Relaxed structures: WSSe

One point defect at a time was put into WSSe: Se vacancy; W vacancy (next to 4 S and 2 Se); Se interstitial. The perfect cell has 24 atoms. Its lattice was held, and the atoms relaxed.

A neutral Se vacancy in WSSe (Pmma), 24-atom cell, relaxed in r2SCAN+D3(BJ):
23
Lattice="0 3.232 5.5909 0 -3.232 5.5909 12.7899 0 0" pbc="T T T"
W 9.575 0 0.934
Se 1.491 0 0.952
S 1.693 -1.647 3.736
W 9.57 -1.617 3.667
S 1.693 1.647 3.736
W 9.57 1.617 3.667
S 4.758 -1.606 3.759
S 4.758 1.606 3.759
Se 7.892 0 4.631
Se 11.252 0 4.631
W 3.221 0 4.657
Se 4.891 0 6.545
W 9.571 0 6.525
Se 1.564 0 6.584
S 8.025 -1.619 7.423
S 11.119 -1.614 7.425
S 8.025 1.619 7.423
S 11.119 1.614 7.425
W 3.218 -1.685 7.482
W 3.218 1.685 7.482
Se 7.889 0 10.229
Se 11.252 0 10.22
W 3.215 0 10.308

A neutral Se vacancy in WSSe (Pmma), 24-atom cell, relaxed in rVV10:
23
Lattice="0 3.2824 5.6766 0 -3.2824 5.6766 12.8848 0 0" pbc="T T T"
W 9.645 0 0.944
Se 1.477 0 0.973
W 9.639 -1.642 3.716
W 9.639 1.642 3.716
S 1.699 -1.671 3.801
S 4.809 -1.633 3.823
S 4.809 1.633 3.823
S 1.699 1.671 3.801
W 3.25 0 4.733
Se 7.928 0 4.696
Se 11.355 0 4.696
W 9.64 0 6.62
Se 1.56 0 6.691
Se 4.952 0 6.653
S 8.07 -1.644 7.53
S 11.212 -1.639 7.532
S 8.07 1.644 7.53
S 11.212 1.639 7.532
W 3.247 -1.717 7.601
W 3.247 1.717 7.601
Se 7.924 0 10.38
Se 11.355 0 10.371
W 3.243 0 10.477

A neutral W vacancy (next to 4 S and 2 Se) in WSSe (Pmma), 24-atom cell, relaxed in r2SCAN+D3(BJ):
{"group": "Amm2", "cell": {"a": 12.79, "b": 6.464, "c": 11.182}, "sites": [["S", "8f", 0.121, 0.25, 0.839], ["S", "8f", 0.3779, 0.2437, 0.6619], ["Se", "4c", 0.1314, 0, 0.0887], ["Se", "4c", 0.1316, 0, 0.5886], ["Se", "4c", 0.3696, 0, 0.9127], ["Se", "4c", 0.3742, 0, 0.4103], ["W", "2a", 0, 0, 0.4193], ["W", "2a", 0, 0, 0.9193], ["W", "2b", 0.5, 0, 0.5885], ["W", "4d", 0, 0.2498, 0.6749], ["W", "4e", 0.5, 0.2367, 0.8187]]}

A neutral W vacancy (next to 4 S and 2 Se) in WSSe (Pmma), 24-atom cell, relaxed in rVV10:
{"group": "Amm2", "cell": {"a": 12.885, "b": 6.565, "c": 11.353}, "sites": [["S", "8f", 0.1219, 0.25, 0.8398], ["S", "8f", 0.3769, 0.2438, 0.6609], ["Se", "4c", 0.133, 0, 0.0895], ["Se", "4c", 0.1333, 0, 0.5893], ["Se", "4c", 0.3682, 0, 0.9125], ["Se", "4c", 0.3727, 0, 0.4095], ["W", "2a", 0, 0, 0.42], ["W", "2a", 0, 0, 0.92], ["W", "2b", 0.5, 0, 0.5877], ["W", "4d", 0, 0.2498, 0.6758], ["W", "4e", 0.5, 0.2371, 0.8175]]}

A neutral Se interstitial in WSSe (Pmma), 24-atom cell, relaxed in r2SCAN+D3(BJ) (doubtful: the cells may differ in a second way, such as a distortion that only some of them made, so their differences needn't come from the stated change):
{"group": "C2/m", "cell": {"a": 11.182, "b": 6.464, "c": 12.79, "beta": 90.0}, "sites": [["S", "4i", 0.0791, 0.5, 0.8912], ["S", "4i", 0.0804, 0, 0.6484], ["S", "4i", 0.0818, 0, 0.8913], ["S", "4i", 0.082, 0.5, 0.6612], ["Se", "2d", 0, 0.5, 0.5], ["Se", "8j", 0.1676, 0.2529, 0.0986], ["Se", "8j", 0.1697, 0.2459, 0.36], ["W", "4i", 0.2448, 0, 0.7697], ["W", "4i", 0.2468, 0.5, 0.7749], ["W", "8j", 0.0007, 0.2452, 0.2279]]}

A neutral Se interstitial in WSSe (Pmma), 24-atom cell, relaxed in rVV10 (doubtful: the cells may differ in a second way, such as a distortion that only some of them made, so their differences needn't come from the stated change):
{"group": "C2/m", "cell": {"a": 11.353, "b": 6.565, "c": 12.885, "beta": 90.0}, "sites": [["S", "4i", 0.0802, 0.5, 0.8919], ["S", "4i", 0.0814, 0, 0.6473], ["S", "4i", 0.0829, 0, 0.8922], ["S", "4i", 0.0837, 0.5, 0.6616], ["Se", "2d", 0, 0.5, 0.5], ["Se", "8j", 0.1663, 0.2532, 0.0971], ["Se", "8j", 0.1685, 0.2456, 0.3617], ["W", "4i", 0.2458, 0, 0.7695], ["W", "4i", 0.2484, 0.5, 0.7753], ["W", "8j", 0.0005, 0.2446, 0.7723]]}
